Relaxed structures from a DFT study of Co on Zr's site in ZrO2 (P21/c)

They can include metastable forms and reference structures, such as a clean host or a free molecule. Learned potentials proposed many of the starting structures, and made any amorphous part.

A periodic cell (CoO48Zr23, charge -1, net moment 4 μB), relaxed in DD-RSH-CAM:
72
Lattice="6.0144 -5.2253 -5.2696 6.0144 5.2253 -5.2696 3.4302 0 10.5104" pbc="T T T"
O 8.566 0.928 -7.128
Zr 10.265 -0.243 -6.808
Zr 7.341 -2.876 -6.368
Zr 7.345 2.424 -6.368
O 9.037 -1.714 -6.032
O 10.962 1.27 -5.452
O 11.357 -1.28 -5.118
O 6.217 -1.235 -5.129
O 6.233 4.031 -5.121
O 8.042 -3.545 -4.485
O 8.122 1.708 -4.493
Zr 9.755 -2.423 -4.17
Zr 9.803 2.856 -4.171
Zr 12.067 0.214 -3.758
Zr 6.92 0.231 -3.748
O 8.607 -0.916 -3.407
O 5.485 -3.968 -2.845
O 5.374 1.315 -2.785
O 10.507 1.344 -2.807
O 5.802 -1.384 -2.502
O 10.934 -1.344 -2.493
O 5.766 3.823 -2.457
O 2.557 0.897 -1.868
O 7.697 0.911 -1.864
O 12.824 0.916 -1.892
O 7.764 -4.289 -1.849
Zr 4.245 -0.243 -1.548
Zr 9.392 -0.223 -1.535
Zr 14.565 -0.188 -1.527
Zr 6.515 -2.867 -1.145
Zr 6.483 2.381 -1.11
O 3.045 -1.708 -0.776
O 8.192 -1.696 -0.779
O 8.186 3.529 -0.775
O 4.933 1.262 -0.153
O 10.093 1.273 -0.158
O 5.358 -1.269 0.134
O 10.516 -1.266 0.135
O 12.421 1.693 0.749
O 7.271 -3.539 0.755
O 7.268 1.694 0.769
Zr 8.963 -2.39 1.094
Zr 8.954 2.852 1.1
Zr 6.059 0.228 1.507
Zr 11.216 0.232 1.52
Co 1.056 0.205 1.694
O 12.901 -0.913 1.848
O 2.558 -0.903 1.862
O 7.747 -0.923 1.852
O 7.748 4.309 1.852
O 9.691 -3.896 2.427
O 4.51 1.332 2.471
O 9.659 1.35 2.476
O 4.911 -1.345 2.754
O 10.069 -1.343 2.759
O 10.087 3.888 2.751
O 6.84 0.93 3.384
Zr 3.386 -0.22 3.74
Zr 8.525 -0.223 3.728
Zr 5.637 -2.838 4.146
Zr 5.654 2.402 4.151
O 7.296 -1.666 4.479
O 7.331 3.56 4.489
O 9.094 -3.809 4.943
O 4.104 1.277 5.098
O 9.233 1.302 5.1
O 4.501 -1.268 5.396
O 6.434 1.711 6.015
Zr 8.153 -2.453 6.327
Zr 8.151 2.894 6.351
Zr 5.25 0.227 6.759
O 6.915 -0.937 7.102

A periodic cell (CoO48Zr23, charge -2, net moment 3 μB), relaxed in DD-RSH-CAM:
72
Lattice="6.0144 -5.2253 -5.2696 6.0144 5.2253 -5.2696 3.4302 0 10.5104" pbc="T T T"
O 8.536 0.902 -7.12
Zr 10.285 -0.207 -6.824
Zr 7.338 2.415 -6.363
Zr 7.368 -2.871 -6.339
O 9.055 -1.691 -6.061
O 10.974 1.251 -5.4
O 6.198 3.93 -5.191
O 6.23 -1.259 -5.125
O 11.388 -1.275 -5.135
O 8.123 -3.483 -4.525
O 8.117 1.708 -4.495
Zr 9.765 -2.408 -4.197
Zr 9.816 2.861 -4.159
Zr 6.92 0.225 -3.748
Zr 12.064 0.218 -3.744
O 8.624 -0.892 -3.412
O 5.371 1.32 -2.79
O 10.512 1.349 -2.776
O 5.308 -3.877 -2.727
O 5.824 -1.348 -2.505
O 10.942 -1.331 -2.491
O 5.743 3.82 -2.478
O 2.561 0.894 -1.876
O 7.694 0.917 -1.865
O 12.836 0.914 -1.875
O 7.738 -4.275 -1.817
Zr 4.251 -0.245 -1.546
Zr 9.389 -0.22 -1.535
Zr 14.569 -0.205 -1.531
Zr 6.504 -2.874 -1.137
Zr 6.473 2.393 -1.118
O 3.052 -1.722 -0.793
O 8.196 -1.691 -0.777
O 8.18 3.521 -0.779
O 4.939 1.263 -0.158
O 10.083 1.277 -0.151
O 5.364 -1.262 0.129
O 10.516 -1.263 0.134
O 7.266 -3.52 0.784
O 7.265 1.702 0.769
O 12.407 1.706 0.761
Zr 8.967 -2.393 1.091
Zr 8.957 2.851 1.088
Zr 6.062 0.224 1.512
Zr 11.21 0.232 1.525
Co 0.955 0.183 1.601
O 7.762 -0.909 1.843
O 12.896 -0.902 1.822
O 7.754 4.313 1.849
O 2.671 -0.944 1.875
O 9.683 -3.902 2.445
O 4.521 1.344 2.472
O 9.647 1.353 2.478
O 10.097 3.888 2.731
O 4.986 -1.339 2.766
O 10.072 -1.347 2.757
O 6.845 0.924 3.387
Zr 3.351 -0.219 3.692
Zr 8.531 -0.236 3.73
Zr 5.639 2.393 4.146
Zr 5.637 -2.83 4.151
O 7.316 -1.686 4.475
O 7.3 3.557 4.478
O 9.134 -3.867 5.009
O 4.095 1.285 5.107
O 9.226 1.266 5.102
O 4.5 -1.27 5.387
O 6.424 1.701 6.009
Zr 8.133 2.882 6.342
Zr 8.154 -2.454 6.355
Zr 5.234 0.221 6.756
O 6.918 -0.931 7.096

A periodic cell (CoO48Zr23, charge -3, net moment 2 μB), relaxed in DD-RSH-CAM:
72
Lattice="6.0144 -5.2253 -5.2696 6.0144 5.2253 -5.2696 3.4302 0 10.5104" pbc="T T T"
O 8.532 0.897 -7.106
Zr 10.282 -0.204 -6.823
Zr 7.335 2.424 -6.352
Zr 7.366 -2.872 -6.335
O 9.057 -1.697 -6.069
O 10.972 1.248 -5.404
O 6.203 3.941 -5.176
O 6.235 -1.254 -5.134
O 11.366 -1.278 -5.122
O 8.109 -3.474 -4.511
O 8.113 1.712 -4.484
Zr 9.766 -2.411 -4.184
Zr 9.837 2.854 -4.154
Zr 6.916 0.226 -3.748
Zr 12.07 0.228 -3.745
O 8.625 -0.885 -3.422
O 5.364 1.315 -2.79
O 10.499 1.317 -2.789
O 5.294 -3.883 -2.743
O 5.826 -1.359 -2.527
O 10.941 -1.333 -2.487
O 5.742 3.818 -2.475
O 2.556 0.892 -1.865
O 12.81 0.9 -1.87
O 7.712 -4.329 -1.797
O 7.68 0.898 -1.849
Zr 4.255 -0.255 -1.55
Zr 9.391 -0.216 -1.534
Zr 14.548 -0.194 -1.527
Zr 6.524 -2.903 -1.156
Zr 6.484 2.401 -1.097
O 3.048 -1.726 -0.8
O 8.219 -1.717 -0.805
O 8.139 3.512 -0.743
O 4.927 1.259 -0.154
O 10.048 1.271 -0.13
O 5.367 -1.264 0.087
O 10.525 -1.255 0.132
O 7.263 -3.498 0.79
O 7.254 1.718 0.789
O 12.387 1.719 0.77
Zr 8.977 -2.396 1.084
Zr 8.941 2.85 1.09
Zr 6.048 0.212 1.507
Zr 11.209 0.243 1.525
Co 0.952 0.164 1.631
O 2.698 -0.931 1.847
O 7.811 -0.871 1.809
O 12.902 -0.894 1.816
O 7.755 4.325 1.858
O 9.675 -3.899 2.452
O 4.523 1.365 2.475
O 9.652 1.364 2.491
O 5.13 -1.305 2.677
O 10.091 3.897 2.741
O 10.089 -1.354 2.756
O 6.843 0.922 3.396
Zr 3.407 -0.283 3.671
Zr 8.527 -0.238 3.72
Zr 5.583 -2.798 4.143
Zr 5.634 2.386 4.142
O 7.314 -1.662 4.473
O 7.309 3.542 4.473
O 9.12 -3.859 5.006
O 4.109 1.289 5.126
O 9.224 1.267 5.108
O 4.509 -1.263 5.403
O 6.429 1.711 6.026
Zr 8.14 -2.452 6.338
Zr 8.132 2.879 6.347
Zr 5.226 0.226 6.761
O 6.915 -0.926 7.092

A periodic cell (CoO48Zr23, charge -1, net moment 4 μB), relaxed in DD-RSH-CAM:
72
Lattice="6.0144 -5.2253 -5.2696 6.0144 5.2253 -5.2696 3.4302 0 10.5104" pbc="T T T"
O 8.575 0.923 -7.117
Zr 10.275 -0.225 -6.805
Zr 7.354 2.427 -6.367
Zr 7.328 -2.895 -6.345
O 9.03 -1.734 -6.015
O 10.948 1.274 -5.439
O 11.353 -1.285 -5.149
O 6.216 -1.227 -5.122
O 6.23 4.068 -5.116
O 8.113 1.719 -4.49
O 8.002 -3.616 -4.425
Zr 9.712 -2.457 -4.171
Zr 9.79 2.871 -4.162
Zr 12.059 0.208 -3.763
Zr 6.918 0.242 -3.742
O 8.596 -0.916 -3.413
O 5.455 -3.948 -2.842
O 10.497 1.338 -2.801
O 5.381 1.384 -2.771
O 5.8 -1.358 -2.499
O 10.923 -1.352 -2.507
O 5.912 3.947 -2.5
O 7.698 -4.36 -1.877
O 2.554 0.899 -1.869
O 7.69 0.905 -1.859
O 12.818 0.921 -1.911
Zr 4.237 -0.233 -1.542
Zr 9.39 -0.226 -1.542
Zr 14.562 -0.175 -1.539
Zr 6.497 -2.865 -1.145
Zr 6.499 2.404 -1.103
O 3.049 -1.705 -0.774
O 8.199 -1.725 -0.802
O 8.204 3.518 -0.771
O 10.095 1.27 -0.154
O 4.936 1.259 -0.147
O 5.369 -1.276 0.125
O 10.514 -1.269 0.135
O 7.273 -3.557 0.729
O 12.421 1.682 0.75
O 7.275 1.691 0.753
Zr 8.961 -2.405 1.082
Zr 8.961 2.852 1.099
Zr 6.067 0.228 1.503
Zr 11.224 0.22 1.528
O 7.753 -0.93 1.842
Co 1.013 0.135 1.849
O 2.585 -0.896 1.873
O 12.918 -0.934 1.883
O 7.74 4.299 1.852
O 9.696 -3.911 2.41
O 4.511 1.323 2.474
O 9.674 1.338 2.475
O 10.082 3.88 2.75
O 10.069 -1.355 2.761
O 4.929 -1.344 2.756
O 6.856 0.943 3.362
Zr 3.4 -0.233 3.723
Zr 8.527 -0.231 3.725
Zr 5.66 2.399 4.146
Zr 5.642 -2.84 4.151
O 7.276 -1.642 4.487
O 7.327 3.574 4.491
O 9.05 -3.764 4.894
O 4.105 1.278 5.084
O 9.233 1.313 5.098
O 4.505 -1.271 5.394
O 6.445 1.71 5.998
Zr 8.152 -2.448 6.322
Zr 8.173 2.923 6.329
Zr 5.262 0.233 6.751
O 6.92 -0.933 7.107

A periodic cell (CoO48Zr23, charge -1, net moment 4 μB), relaxed in DD-RSH-CAM:
72
Lattice="6.0144 -5.2253 -5.2696 6.0144 5.2253 -5.2696 3.4302 0 10.5104" pbc="T T T"
O 8.571 0.935 -7.131
Zr 10.265 -0.242 -6.806
Zr 7.339 2.427 -6.367
Zr 7.351 -2.878 -6.344
O 9.046 -1.696 -6.042
O 10.947 1.279 -5.44
O 11.369 -1.275 -5.133
O 6.215 -1.229 -5.127
O 6.216 4.009 -5.133
O 8.074 -3.497 -4.494
O 8.117 1.718 -4.489
Zr 9.741 -2.429 -4.18
Zr 9.798 2.852 -4.172
Zr 12.066 0.21 -3.757
Zr 6.921 0.233 -3.745
O 8.613 -0.897 -3.412
O 5.482 -3.963 -2.824
O 5.373 1.326 -2.783
O 10.503 1.341 -2.802
O 5.796 -1.375 -2.504
O 10.939 -1.339 -2.495
O 5.78 3.835 -2.46
O 7.729 -4.323 -1.853
O 2.56 0.901 -1.874
O 7.692 0.906 -1.858
O 12.828 0.917 -1.9
Zr 4.239 -0.236 -1.549
Zr 9.391 -0.225 -1.54
Zr 14.568 -0.188 -1.526
Zr 6.487 -2.841 -1.131
Zr 6.485 2.387 -1.11
O 3.044 -1.704 -0.769
O 8.192 -1.718 -0.796
O 8.197 3.521 -0.778
O 10.095 1.273 -0.157
O 4.937 1.26 -0.15
O 5.365 -1.275 0.125
O 10.509 -1.267 0.135
O 7.267 -3.541 0.742
O 12.428 1.687 0.745
O 7.269 1.698 0.767
Zr 8.965 -2.397 1.091
Zr 8.956 2.851 1.097
Zr 6.066 0.231 1.506
Zr 11.217 0.228 1.522
O 7.749 -0.925 1.844
Co 1.014 0.159 1.815
O 2.586 -0.888 1.883
O 12.902 -0.916 1.852
O 7.751 4.31 1.851
O 9.69 -3.902 2.422
O 4.512 1.326 2.477
O 9.662 1.347 2.475
O 4.926 -1.352 2.749
O 10.088 3.884 2.746
O 10.07 -1.346 2.759
O 6.844 0.931 3.374
Zr 3.414 -0.238 3.734
Zr 8.531 -0.225 3.724
Zr 5.644 -2.848 4.147
Zr 5.65 2.402 4.145
O 7.296 -1.664 4.48
O 7.314 3.566 4.488
O 9.081 -3.795 4.932
O 4.094 1.273 5.091
O 9.232 1.297 5.098
O 4.507 -1.27 5.386
O 6.431 1.705 6.003
Zr 8.159 -2.449 6.316
Zr 8.148 2.896 6.343
Zr 5.248 0.228 6.757
O 6.912 -0.94 7.103

A periodic cell (CoO48Zr23, charge +1, net moment 6 μB), relaxed in DD-RSH-CAM with forces of up to 0.12 eV/Å left:
72
Lattice="6.0144 -5.2253 -5.2696 6.0144 5.2253 -5.2696 3.4302 0 10.5104" pbc="T T T"
O 8.545 0.947 -7.12
Zr 10.211 -0.231 -6.802
Zr 7.366 2.427 -6.352
O 9.036 -1.717 -5.99
O 10.956 1.276 -5.433
O 11.392 -1.27 -5.128
O 6.241 -1.233 -5.147
O 6.209 4.114 -5.01
O 8.101 -3.701 -4.499
O 8.158 1.708 -4.47
Zr 9.905 -2.359 -4.163
Zr 9.926 2.718 -4.231
Zr 12.14 0.208 -3.752
Zr 6.928 0.219 -3.746
O 8.608 -0.985 -3.415
O 5.363 -3.931 -2.809
O 5.386 1.334 -2.769
O 10.543 1.3 -2.802
O 5.808 -1.364 -2.525
O 10.975 -1.359 -2.518
O 5.772 3.86 -2.455
O 7.679 -4.361 -1.958
O 7.707 0.88 -1.869
O 12.861 0.94 -1.901
O 2.54 0.924 -1.8
Zr 4.243 -0.229 -1.541
Zr 9.404 -0.234 -1.548
Zr 14.575 -0.159 -1.504
Zr 6.516 -2.856 -1.178
Zr 6.511 2.364 -1.119
O 8.206 3.529 -0.862
O 8.21 -1.734 -0.819
O 3.047 -1.679 -0.716
O 10.091 1.285 -0.168
O 4.924 1.265 -0.128
O 5.397 -1.287 0.108
O 10.515 -1.253 0.11
O 7.289 -3.556 0.701
O 12.416 1.703 0.734
O 7.265 1.715 0.75
Zr 8.953 -2.379 1.063
Zr 8.966 2.838 1.096
Zr 6.066 0.218 1.504
Zr 11.205 0.248 1.5
O 7.741 -0.918 1.842
Co 0.784 0.04 1.776
O 7.79 4.318 1.847
O 2.492 -0.992 1.859
O 12.872 -0.927 1.876
O 9.691 -3.866 2.426
O 4.48 1.315 2.474
O 9.655 1.364 2.465
O 4.865 -1.345 2.726
O 10.065 -1.312 2.732
O 10.098 3.907 2.806
O 6.834 0.94 3.369
Zr 8.518 -0.195 3.724
Zr 3.417 -0.173 3.779
Zr 5.642 -2.826 4.144
Zr 10.723 -2.798 4.067
Zr 5.673 2.407 4.164
O 7.283 -1.631 4.486
O 7.359 3.554 4.498
O 9.133 -3.767 4.954
O 4.099 1.289 5.102
O 9.247 1.328 5.114
O 4.49 -1.249 5.408
O 6.419 1.708 6.03
Zr 8.131 -2.422 6.32
Zr 8.109 2.869 6.368
Zr 5.235 0.22 6.794
O 6.897 -0.923 7.135

A periodic cell (CoO48Zr23, net moment 5 μB), relaxed in DD-RSH-CAM with forces of up to 0.19 eV/Å left:
72
Lattice="6.0144 -5.2253 -5.2696 6.0144 5.2253 -5.2696 3.4302 0 10.5104" pbc="T T T"
O 8.564 0.932 -7.132
Zr 10.251 -0.236 -6.802
Zr 7.35 2.415 -6.377
Zr 7.322 -2.859 -6.347
O 9.031 -1.718 -6.014
O 10.925 1.29 -5.436
O 11.352 -1.276 -5.135
O 6.219 -1.24 -5.12
O 6.246 4.048 -5.104
O 8.114 1.709 -4.5
O 8.041 -3.575 -4.42
Zr 9.743 -2.431 -4.162
Zr 9.78 2.835 -4.169
Zr 12.065 0.2 -3.768
Zr 6.912 0.24 -3.744
O 8.598 -0.911 -3.407
O 5.513 -3.938 -2.797
O 10.511 1.322 -2.8
O 5.37 1.353 -2.775
O 10.928 -1.362 -2.503
O 5.778 -1.331 -2.501
O 5.801 3.877 -2.485
O 7.819 -4.248 -1.872
O 2.537 0.917 -1.861
O 7.704 0.94 -1.869
O 12.851 0.922 -1.923
Zr 4.211 -0.204 -1.547
Zr 9.385 -0.222 -1.546
Zr 14.569 -0.187 -1.538
Zr 6.409 -2.748 -1.095
Zr 6.489 2.407 -1.117
O 3.043 -1.698 -0.768
O 8.164 -1.704 -0.798
O 8.174 3.613 -0.767
O 10.101 1.265 -0.158
O 4.944 1.272 -0.147
O 5.369 -1.278 0.12
O 10.496 -1.284 0.129
O 7.279 -3.594 0.671
O 7.285 1.7 0.746
O 12.438 1.669 0.748
Zr 8.955 -2.405 1.077
Zr 8.96 2.856 1.1
Zr 6.084 0.243 1.497
Zr 11.208 0.22 1.522
Co 0.984 0.098 1.624
O 7.745 -0.94 1.84
O 2.562 -0.927 1.894
O 12.894 -0.925 1.868
O 7.74 4.287 1.865
O 9.676 -3.894 2.428
O 4.496 1.3 2.48
O 9.658 1.346 2.473
O 4.952 -1.375 2.746
O 10.086 3.888 2.747
O 10.067 -1.348 2.765
O 6.841 0.93 3.365
Zr 3.518 -0.284 3.744
Zr 8.527 -0.227 3.729
Zr 5.669 -2.876 4.155
Zr 5.662 2.406 4.154
O 7.304 -1.671 4.489
O 7.336 3.566 4.495
O 9.105 -3.823 4.972
O 4.126 1.25 5.099
O 9.232 1.303 5.098
O 4.527 -1.29 5.383
O 6.437 1.71 6.014
Zr 8.149 -2.446 6.336
Zr 8.136 2.892 6.35
Zr 5.246 0.234 6.764
O 6.903 -0.929 7.11

A periodic cell (CoO48Zr23, net moment 5 μB), relaxed in DD-RSH-CAM:
72
Lattice="6.0144 -5.2253 -5.2696 6.0144 5.2253 -5.2696 3.4302 0 10.5104" pbc="T T T"
O 8.562 0.922 -7.105
Zr 10.256 -0.252 -6.812
Zr 7.334 -2.873 -6.362
Zr 7.361 2.434 -6.359
O 9.035 -1.725 -6.024
O 10.949 1.284 -5.425
O 11.359 -1.279 -5.135
O 6.214 -1.238 -5.132
O 6.228 4.043 -5.117
O 8.052 -3.598 -4.475
O 8.134 1.756 -4.446
Zr 9.771 -2.427 -4.171
Zr 9.914 2.733 -4.232
Zr 6.923 0.228 -3.739
Zr 12.106 0.184 -3.749
Co 6.895 -4.916 -3.649
O 8.611 -0.923 -3.417
O 5.427 -3.917 -2.807
O 5.381 1.338 -2.776
O 10.535 1.302 -2.802
O 5.812 -1.357 -2.51
O 10.941 -1.375 -2.509
O 5.796 3.864 -2.49
O 7.702 -4.336 -1.852
O 2.56 0.904 -1.86
O 7.695 0.891 -1.855
O 12.838 0.903 -1.88
Zr 4.254 -0.228 -1.547
Zr 9.399 -0.232 -1.541
Zr 14.575 -0.194 -1.52
Zr 6.532 -2.848 -1.142
Zr 6.491 2.387 -1.121
O 3.073 -1.711 -0.763
O 8.212 -1.719 -0.789
O 8.21 3.516 -0.85
O 10.091 1.278 -0.165
O 4.936 1.263 -0.14
O 5.392 -1.272 0.121
O 10.518 -1.261 0.135
O 7.264 -3.532 0.763
O 7.269 1.712 0.757
O 12.407 1.705 0.751
Zr 8.962 -2.386 1.105
Zr 8.974 2.832 1.085
Zr 6.068 0.233 1.505
Zr 11.219 0.231 1.522
O 2.466 -0.88 1.789
O 7.745 -0.916 1.849
O 7.778 4.305 1.837
O 12.9 -0.917 1.86
O 9.686 -3.891 2.459
O 4.475 1.296 2.479
O 9.662 1.351 2.47
O 4.833 -1.363 2.717
O 10.067 -1.342 2.76
O 10.103 3.885 2.759
O 6.83 0.926 3.378
Zr 8.53 -0.216 3.727
Zr 3.394 -0.175 3.789
Zr 5.637 -2.843 4.143
Zr 5.663 2.404 4.161
O 7.292 -1.665 4.472
O 7.336 3.549 4.484
O 9.126 -3.848 5.018
O 4.092 1.283 5.119
O 9.254 1.306 5.106
O 4.501 -1.256 5.391
O 6.434 1.711 6.018
Zr 8.128 -2.418 6.327
Zr 8.151 2.89 6.348
Zr 5.246 0.232 6.78
O 6.912 -0.923 7.109

A periodic cell (CoO48Zr23, charge +3, net moment 2 μB), relaxed in HSE06:
72
Lattice="6.0144 -5.2253 -5.2696 6.0144 5.2253 -5.2696 3.4302 0 10.5104" pbc="T T T"
O 8.644 0.919 -7.179
Zr 10.29 -0.309 -6.816
Zr 7.374 -2.784 -6.405
Zr 7.428 2.295 -6.433
O 9.057 -1.694 -5.992
O 10.98 1.282 -5.406
O 6.215 -1.288 -5.154
O 11.431 -1.26 -5.116
O 6.537 3.868 -5.004
O 8.19 -3.514 -4.474
O 8.18 1.669 -4.498
Zr 9.918 2.658 -4.282
O 7.371 4.362 -4.152
Zr 9.949 -2.336 -4.117
Zr 4.627 2.741 -4.054
Zr 12.138 0.211 -3.761
Co 6.879 -4.246 -3.686
Zr 6.945 0.181 -3.739
O 8.656 -0.949 -3.393
O 5.379 -3.877 -2.773
O 5.369 1.216 -2.761
O 10.588 1.319 -2.78
O 5.818 -1.369 -2.527
O 11.046 -1.329 -2.493
O 5.658 3.689 -2.428
O 7.708 -4.291 -2.077
O 7.736 0.911 -1.88
O 12.912 0.984 -1.905
O 2.567 0.936 -1.813
Zr 14.523 -0.164 -1.576
Zr 4.266 -0.218 -1.508
Zr 9.423 -0.22 -1.543
Zr 6.525 -2.759 -1.085
Zr 6.521 2.355 -1.112
O 8.219 -1.69 -0.771
O 8.185 3.582 -0.832
O 3.071 -1.708 -0.728
O 10.082 1.293 -0.165
O 4.936 1.263 -0.091
O 5.446 -1.301 0.115
O 10.553 -1.271 0.112
O 7.367 -3.616 0.665
O 12.428 1.678 0.687
O 7.283 1.695 0.789
Zr 8.977 -2.367 1.106
Zr 8.973 2.811 1.1
Zr 6.054 0.24 1.534
Zr 11.241 0.206 1.485
O 7.698 -0.965 1.88
O 12.879 -0.967 1.854
O 7.795 4.305 1.872
O 9.651 -3.866 2.535
O 9.679 1.32 2.467
O 4.571 -1.297 2.644
O 4.49 1.368 2.553
O 10.097 -1.327 2.738
O 10.103 3.883 2.829
O 6.837 0.928 3.405
Zr 8.534 -0.207 3.724
Zr 3.396 -0.118 3.871
Zr 5.596 -2.818 4.141
Zr 5.692 2.418 4.182
O 7.265 -1.643 4.488
O 7.496 3.522 4.554
O 9.27 1.287 5.117
O 9.318 -3.978 5.224
O 4.104 1.288 5.176
O 4.514 -1.257 5.4
O 6.404 1.685 6.074
Zr 8.03 -2.329 6.325
Zr 5.189 0.21 6.851
O 6.856 -0.938 7.161

A periodic cell (CoO48Zr23, charge +2, net moment 3 μB), relaxed in HSE06:
72
Lattice="6.0144 -5.2253 -5.2696 6.0144 5.2253 -5.2696 3.4302 0 10.5104" pbc="T T T"
O 8.567 0.903 -7.104
Zr 10.264 -0.216 -6.805
Zr 7.374 2.401 -6.367
O 9.073 -1.787 -5.944
O 10.913 1.302 -5.384
O 6.265 -1.232 -5.181
O 11.44 -1.228 -5.138
O 6.207 4.026 -5.084
O 7.05 -3.812 -4.731
O 8.133 1.721 -4.463
Zr 9.839 2.816 -4.194
Zr 10.021 -2.297 -4.14
Zr 6.949 0.207 -3.764
Zr 12.135 0.268 -3.74
O 8.646 -0.985 -3.424
O 5.387 1.298 -2.772
O 10.556 1.341 -2.767
O 5.445 -4.018 -2.706
O 5.801 -1.363 -2.535
O 11.03 -1.313 -2.529
O 5.801 3.818 -2.475
O 7.853 -4.089 -2.014
O 2.562 0.946 -1.859
O 7.73 0.883 -1.864
O 12.94 0.952 -1.884
Zr 9.427 -0.226 -1.552
Zr 4.236 -0.198 -1.544
Zr 6.428 -2.798 -1.129
Zr 6.534 2.347 -1.126
O 8.205 -1.751 -0.853
O 3.053 -1.696 -0.767
O 8.197 3.571 -0.82
O 4.917 1.302 -0.128
O 10.121 1.279 -0.15
O 5.388 -1.258 0.099
O 10.532 -1.271 0.08
O 7.289 -3.551 0.689
O 7.283 1.706 0.753
O 12.493 1.673 0.756
Zr 8.961 -2.39 1.035
Zr 8.992 2.827 1.076
Zr 6.083 0.218 1.501
Zr 11.236 0.232 1.494
Co 0.896 -0.155 1.719
O 7.754 -0.93 1.823
O 2.539 -0.833 1.841
O 7.79 4.299 1.846
O 12.882 -0.97 1.893
O 9.681 -3.866 2.421
O 4.504 1.366 2.466
O 9.673 1.351 2.473
O 4.917 -1.337 2.719
O 10.094 -1.295 2.679
O 10.127 3.884 2.744
O 6.83 0.901 3.386
Zr 3.46 -0.245 3.733
Zr 8.538 -0.192 3.712
Zr 8.558 4.946 3.69
Zr 10.821 -2.728 3.95
Zr 5.679 -2.838 4.16
Zr 5.656 2.389 4.151
O 7.352 -1.68 4.498
O 7.354 3.52 4.47
O 9.249 -3.796 5.014
O 4.078 1.251 5.083
O 9.236 1.305 5.108
O 4.547 -1.287 5.368
O 6.407 1.699 6.016
Zr 8.143 -2.364 6.367
Zr 8.118 2.825 6.359
Zr 5.22 0.216 6.757
O 6.908 -0.921 7.108

A periodic cell (CoO48Zr23, charge +1, net moment 6 μB), relaxed in HSE06:
72
Lattice="6.0144 -5.2253 -5.2696 6.0144 5.2253 -5.2696 3.4302 0 10.5104" pbc="T T T"
O 8.534 0.929 -7.093
Zr 10.225 -0.229 -6.808
Zr 7.358 2.423 -6.352
O 9.048 -1.732 -6.017
O 10.934 1.279 -5.42
O 6.254 -1.235 -5.156
O 11.403 -1.269 -5.146
O 6.23 4.114 -5.031
O 8.072 -3.67 -4.465
O 8.132 1.733 -4.438
Zr 9.902 -2.365 -4.168
Zr 9.912 2.737 -4.22
Zr 12.125 0.208 -3.751
Zr 6.917 0.218 -3.741
O 8.611 -0.971 -3.436
O 5.372 -3.942 -2.801
O 5.367 1.337 -2.757
O 10.521 1.306 -2.786
O 5.818 -1.368 -2.535
O 10.987 -1.36 -2.534
O 5.793 3.863 -2.476
O 7.673 -4.378 -1.919
O 12.841 0.913 -1.876
O 2.528 0.905 -1.778
O 7.689 0.859 -1.841
Zr 4.249 -0.226 -1.541
Zr 9.409 -0.234 -1.549
Zr 14.58 -0.159 -1.514
Zr 6.501 -2.849 -1.168
Zr 6.506 2.368 -1.117
O 8.222 3.507 -0.884
O 8.222 -1.758 -0.843
O 3.053 -1.695 -0.738
O 10.073 1.28 -0.153
O 4.913 1.266 -0.121
O 5.408 -1.279 0.098
O 10.532 -1.254 0.098
O 7.266 -3.526 0.731
O 7.253 1.739 0.774
O 12.402 1.721 0.763
Zr 8.961 -2.385 1.062
Zr 8.974 2.837 1.096
Zr 6.067 0.218 1.504
Zr 11.2 0.243 1.505
O 2.504 -0.95 1.843
O 7.761 -0.896 1.816
Co 0.828 0.036 1.752
O 7.804 4.341 1.817
O 12.886 -0.904 1.852
O 9.677 -3.872 2.435
O 4.467 1.317 2.482
O 9.639 1.363 2.481
O 4.89 -1.345 2.715
O 10.079 -1.32 2.722
O 10.114 3.901 2.788
O 6.817 0.916 3.394
Zr 8.523 -0.196 3.721
Zr 3.431 -0.18 3.772
Zr 10.721 -2.804 4.075
Zr 5.638 -2.831 4.151
Zr 5.667 2.411 4.163
O 7.295 -1.651 4.465
O 7.375 3.532 4.47
O 9.114 -3.772 4.959
O 4.086 1.284 5.112
O 9.23 1.324 5.125
O 4.511 -1.255 5.391
O 6.407 1.73 6.054
Zr 8.136 -2.431 6.322
Zr 8.116 2.874 6.363
Zr 5.23 0.216 6.79
O 6.912 -0.902 7.114
